Relaxed structures: TiCoSb

One point defect at a time was put into strained TiCoSb: Co-on-Ti antisite; Co-on-Sb antisite. The perfect cell has 24 atoms. Its lattice was held, and the atoms relaxed.

TiCoSb (R3m), under -2% of biaxial strain in the (111) plane (on the ordered crystal's own axes), relaxed in PBEsol (VASP):
{"group": "R3m", "cell": {"a": 4.031, "c": 10.258}, "sites": [["Co", "3a", 0, 0, 0.7481], ["Sb", "3a", 0, 0, 0.5019], ["Ti", "3a", 0, 0, 0]]}

A neutral Co-on-Ti antisite in TiCoSb (R3m), under -2% of biaxial strain in the (111) plane (on the ordered crystal's own axes), 24-atom cell, spin-polarized, relaxed in PBEsol (VASP):
{"group": "R3m", "cell": {"a": 8.063, "c": 20.516}, "sites": [["Co", "3a", 0, 0, 0.001], ["Co", "3a", 0, 0, 0.1273], ["Co", "3a", 0, 0, 0.6258], ["Co", "9b", 0.0002, 0.5001, 0.6258], ["Co", "9b", 0.0004, 0.5002, 0.1256], ["Sb", "3a", 0, 0, 0.2496], ["Sb", "3a", 0, 0, 0.749], ["Sb", "9b", 0.004, 0.502, 0.7482], ["Sb", "9b", 0.1676, 0.3352, 0.5828], ["Ti", "3a", 0, 0, 0.4995], ["Ti", "9b", 0, 0.5, 0.5001], ["Ti", "9b", 0.0002, 0.5001, 0.0001]]}

A neutral Co-on-Sb antisite in TiCoSb (R3m), under -2% of biaxial strain in the (111) plane (on the ordered crystal's own axes), 24-atom cell, spin-polarized, relaxed in PBEsol (VASP):
{"group": "R3m", "cell": {"a": 8.063, "c": 20.516}, "sites": [["Co", "3a", 0, 0, 0.127], ["Co", "3a", 0, 0, 0.6249], ["Co", "3a", 0, 0, 0.7474], ["Co", "9b", 0.002, 0.501, 0.6265], ["Co", "9b", 0.1757, 0.3514, 0.4571], ["Sb", "3a", 0, 0, 0.2515], ["Sb", "9b", 0.1667, 0.3334, 0.0823], ["Sb", "9b", 0.1677, 0.3354, 0.5819], ["Ti", "3a", 0, 0, 0.0007], ["Ti", "3a", 0, 0, 0.4992], ["Ti", "9b", 0.1668, 0.3337, 0.8338], ["Ti", "9b", 0.1724, 0.3449, 0.3347]]}
